Relaxed structures: In3GaSe3S

Hydrostatic pressure was applied to In3GaSe3S. The atoms and the lattice relaxed at each pressure.

In3GaSe3S (P3m1), relaxed in PBE+D3(BJ) (VASP):
{"group": "P3m1", "cell": {"a": 3.926, "c": 16.327}, "sites": [["Ga", "1b", "1/3", "2/3", 0.9123], ["In", "1a", 0, 0, 0.4209], ["In", "1a", 0, 0, 0.592], ["In", "1b", "1/3", "2/3", 0.0731], ["S", "1b", "1/3", "2/3", 0.6632], ["Se", "1b", "1/3", "2/3", 0.3387], ["Se", "1c", "2/3", "1/3", 0.1557], ["Se", "1c", "2/3", "1/3", 0.8442]]}

In3GaSe3S (P3m1), relaxed in LDA (GPAW):
{"group": "P3m1", "cell": {"a": 3.859, "c": 15.959}, "sites": [["Ga", "1b", "1/3", "2/3", 0.912], ["In", "1a", 0, 0, 0.421], ["In", "1a", 0, 0, 0.5923], ["In", "1b", "1/3", "2/3", 0.0731], ["S", "1b", "1/3", "2/3", 0.6645], ["Se", "1b", "1/3", "2/3", 0.3381], ["Se", "1c", "2/3", "1/3", 0.1564], ["Se", "1c", "2/3", "1/3", 0.8426]]}

In3GaSe3S (P3m1), relaxed in r2SCAN+rVV10 (VASP):
{"group": "P3m1", "cell": {"a": 3.913, "c": 16.541}, "sites": [["Ga", "1b", "1/3", "2/3", 0.9134], ["In", "1a", 0, 0, 0.4224], ["In", "1a", 0, 0, 0.591], ["In", "1b", "1/3", "2/3", 0.0714], ["S", "1b", "1/3", "2/3", 0.6606], ["Se", "1b", "1/3", "2/3", 0.3422], ["Se", "1c", "2/3", "1/3", 0.1519], ["Se", "1c", "2/3", "1/3", 0.8472]]}

In3GaSe3S (P3m1), relaxed in PBEsol+D3 (SIESTA):
{"group": "P3m1", "cell": {"a": 3.92, "c": 16.07}, "sites": [["Ga", "1b", "1/3", "2/3", 0.9105], ["In", "1a", 0, 0, 0.4217], ["In", "1a", 0, 0, 0.5939], ["In", "1b", "1/3", "2/3", 0.0722], ["S", "1b", "1/3", "2/3", 0.6664], ["Se", "1b", "1/3", "2/3", 0.3379], ["Se", "1c", "2/3", "1/3", 0.1562], ["Se", "1c", "2/3", "1/3", 0.8411]]}

In3GaSe3S (P3m1), at 2 GPa, relaxed in PBE+D3(BJ) (VASP):
{"group": "P3m1", "cell": {"a": 3.872, "c": 15.832}, "sites": [["Ga", "1b", "1/3", "2/3", 0.9101], ["In", "1a", 0, 0, 0.4196], ["In", "1a", 0, 0, 0.594], ["In", "1b", "1/3", "2/3", 0.0741], ["S", "1b", "1/3", "2/3", 0.6684], ["Se", "1b", "1/3", "2/3", 0.334], ["Se", "1c", "2/3", "1/3", 0.1603], ["Se", "1c", "2/3", "1/3", 0.8395]]}

In3GaSe3S (P3m1), at 2 GPa, relaxed in r2SCAN+rVV10 (VASP):
{"group": "P3m1", "cell": {"a": 3.865, "c": 16.003}, "sites": [["Ga", "1b", "1/3", "2/3", 0.9111], ["In", "1a", 0, 0, 0.4207], ["In", "1a", 0, 0, 0.5931], ["In", "1b", "1/3", "2/3", 0.0729], ["S", "1b", "1/3", "2/3", 0.6658], ["Se", "1b", "1/3", "2/3", 0.3371], ["Se", "1c", "2/3", "1/3", 0.1569], ["Se", "1c", "2/3", "1/3", 0.8425]]}

In3GaSe3S (P3m1), at 2 GPa, relaxed in PBEsol+D3 (SIESTA):
{"group": "P3m1", "cell": {"a": 3.869, "c": 15.666}, "sites": [["Ga", "1b", "1/3", "2/3", 0.9092], ["In", "1a", 0, 0, 0.4202], ["In", "1a", 0, 0, 0.5949], ["In", "1b", "1/3", "2/3", 0.0735], ["S", "1b", "1/3", "2/3", 0.6701], ["Se", "1b", "1/3", "2/3", 0.3336], ["Se", "1c", "2/3", "1/3", 0.1607], ["Se", "1c", "2/3", "1/3", 0.8377]]}

In3GaSe3S (P3m1), at 4 GPa, relaxed in PBE+D3(BJ) (VASP):
{"group": "P3m1", "cell": {"a": 3.824, "c": 15.564}, "sites": [["Ga", "1b", "1/3", "2/3", 0.9093], ["In", "1a", 0, 0, 0.4191], ["In", "1a", 0, 0, 0.5947], ["In", "1b", "1/3", "2/3", 0.0745], ["S", "1b", "1/3", "2/3", 0.6712], ["Se", "1b", "1/3", "2/3", 0.3311], ["Se", "1c", "2/3", "1/3", 0.1631], ["Se", "1c", "2/3", "1/3", 0.8371]]}

In3GaSe3S (P3m1), at 4 GPa, relaxed in r2SCAN+rVV10 (VASP):
{"group": "P3m1", "cell": {"a": 3.822, "c": 15.716}, "sites": [["Ga", "1b", "1/3", "2/3", 0.9102], ["In", "1a", 0, 0, 0.4199], ["In", "1a", 0, 0, 0.5938], ["In", "1b", "1/3", "2/3", 0.0735], ["S", "1b", "1/3", "2/3", 0.6686], ["Se", "1b", "1/3", "2/3", 0.3342], ["Se", "1c", "2/3", "1/3", 0.1598], ["Se", "1c", "2/3", "1/3", 0.8401]]}

In3GaSe3S (P3m1), at 4 GPa, relaxed in PBEsol+D3 (SIESTA):
{"group": "P3m1", "cell": {"a": 3.824, "c": 15.434}, "sites": [["Ga", "1b", "1/3", "2/3", 0.9086], ["In", "1a", 0, 0, 0.4197], ["In", "1a", 0, 0, 0.5954], ["In", "1b", "1/3", "2/3", 0.0739], ["S", "1b", "1/3", "2/3", 0.6726], ["Se", "1b", "1/3", "2/3", 0.3311], ["Se", "1c", "2/3", "1/3", 0.1634], ["Se", "1c", "2/3", "1/3", 0.8354]]}

In3GaSe3S (P3m1), at 8 GPa, relaxed in PBE+D3(BJ) (VASP):
{"group": "P3m1", "cell": {"a": 3.743, "c": 15.243}, "sites": [["Ga", "1b", "1/3", "2/3", 0.9084], ["In", "1a", 0, 0, 0.4188], ["In", "1a", 0, 0, 0.5952], ["In", "1b", "1/3", "2/3", 0.0744], ["S", "1b", "1/3", "2/3", 0.6749], ["Se", "1b", "1/3", "2/3", 0.3276], ["Se", "1c", "2/3", "1/3", 0.1667], ["Se", "1c", "2/3", "1/3", 0.8339]]}

In3GaSe3S (P3m1), at 8 GPa, relaxed in LDA (GPAW):
{"group": "P3m1", "cell": {"a": 3.703, "c": 14.983}, "sites": [["Ga", "1b", "1/3", "2/3", 0.9086], ["In", "1a", 0, 0, 0.4189], ["In", "1a", 0, 0, 0.5951], ["In", "1b", "1/3", "2/3", 0.0747], ["S", "1b", "1/3", "2/3", 0.6751], ["Se", "1b", "1/3", "2/3", 0.3278], ["Se", "1c", "2/3", "1/3", 0.1669], ["Se", "1c", "2/3", "1/3", 0.833]]}

In3GaSe3S (P3m1), at 8 GPa, relaxed in r2SCAN+rVV10 (VASP):
{"group": "P3m1", "cell": {"a": 3.75, "c": 15.356}, "sites": [["Ga", "1b", "1/3", "2/3", 0.9091], ["In", "1a", 0, 0, 0.4194], ["In", "1a", 0, 0, 0.5946], ["In", "1b", "1/3", "2/3", 0.0738], ["S", "1b", "1/3", "2/3", 0.6724], ["Se", "1b", "1/3", "2/3", 0.3305], ["Se", "1c", "2/3", "1/3", 0.1634], ["Se", "1c", "2/3", "1/3", 0.8368]]}

In3GaSe3S (P3m1), at 8 GPa, relaxed in PBEsol+D3 (SIESTA):
{"group": "P3m1", "cell": {"a": 3.745, "c": 15.166}, "sites": [["Ga", "1b", "1/3", "2/3", 0.9079], ["In", "1a", 0, 0, 0.4196], ["In", "1a", 0, 0, 0.5958], ["In", "1b", "1/3", "2/3", 0.0738], ["S", "1b", "1/3", "2/3", 0.6758], ["Se", "1b", "1/3", "2/3", 0.328], ["Se", "1c", "2/3", "1/3", 0.1665], ["Se", "1c", "2/3", "1/3", 0.8325]]}
